Relaxed structures: MgCu4In

In MgCu4In, every Mg atom was replaced by Li, Zn or Cd. Each began in the structure of MgCu4In, and the atoms and the lattice relaxed within its symmetry.

MgCu4In (F-43m), relaxed in r2SCAN (VASP):
{"group": "F-43m", "cell": {"a": 6.989}, "sites": [["Cu", "16e", 0.1253, 0.1253, 0.6253], ["In", "4c", 0.25, 0.25, 0.25], ["Mg", "4a", 0, 0, 0]]}

MgCu4In (F-43m), relaxed in PBEsol (VASP):
{"group": "F-43m", "cell": {"a": 6.963}, "sites": [["Cu", "16e", 0.1253, 0.1253, 0.6252], ["In", "4c", 0.25, 0.25, 0.25], ["Mg", "4a", 0, 0, 0]]}

LiCu4In (F-43m), relaxed in PBEsol (VASP):
{"group": "F-43m", "cell": {"a": 6.905}, "sites": [["Cu", "16e", 0.1253, 0.1253, 0.6253], ["In", "4c", 0.25, 0.25, 0.25], ["Li", "4a", 0, 0, 0]]}

ZnCu4In (F-43m), relaxed in PBEsol (VASP):
{"group": "F-43m", "cell": {"a": 6.877}, "sites": [["Cu", "16e", 0.1254, 0.1254, 0.6254], ["In", "4c", 0.25, 0.25, 0.25], ["Zn", "4a", 0, 0, 0]]}

CdCu4In (F-43m), relaxed in PBEsol (VASP):
{"group": "F-43m", "cell": {"a": 7.0}, "sites": [["Cd", "4a", 0, 0, 0], ["Cu", "16e", 0.1251, 0.1251, 0.6251], ["In", "4c", 0.25, 0.25, 0.25]]}

ZnCu4In (F-43m), held on the lattice of MgCu4In, relaxed in r2SCAN (VASP):
{"group": "F-43m", "cell": {"a": 6.989}, "sites": [["Cu", "16e", 0.1254, 0.1254, 0.6254], ["In", "4c", 0.25, 0.25, 0.25], ["Zn", "4a", 0, 0, 0]]}

ZnCu4In (F-43m), held on the lattice of MgCu4In, relaxed in PBEsol (VASP):
{"group": "F-43m", "cell": {"a": 6.963}, "sites": [["Cu", "16e", 0.1254, 0.1254, 0.6254], ["In", "4c", 0.25, 0.25, 0.25], ["Zn", "4a", 0, 0, 0]]}
